Relaxed structures: Ga4AsN3

One point defect at a time was put into Ga4AsN3: N vacancy; As vacancy. The perfect cell has 32 atoms. Its lattice was held, and the atoms relaxed.

A neutral N vacancy in Ga4AsN3 (P-43m), 32-atom cell, relaxed in PBEsol (VASP):
{"group": "I-42m", "cell": {"a": 9.598, "c": 9.598}, "sites": [["As", "8i", 0.221, 0.221, 0.0051], ["Ga", "8i", 0.097, 0.097, 0.1769], ["Ga", "8i", 0.1248, 0.1248, 0.6221], ["Ga", "16j", 0.1067, 0.3819, 0.8659], ["N", "2b", 0, 0, 0.5], ["N", "4c", 0, 0.5, 0], ["N", "16j", 0.0019, 0.2579, 0.7309]]}

A neutral As vacancy in Ga4AsN3 (P-43m), 32-atom cell, relaxed in PBEsol (VASP):
{"group": "I-43m", "cell": {"a": 9.598}, "sites": [["As", "6b", 0, 0, 0.5], ["Ga", "8c", 0.1241, 0.1241, 0.8759], ["Ga", "24g", 0.1382, 0.3599, 0.6401], ["N", "24g", 0.0007, 0.2441, 0.2441]]}
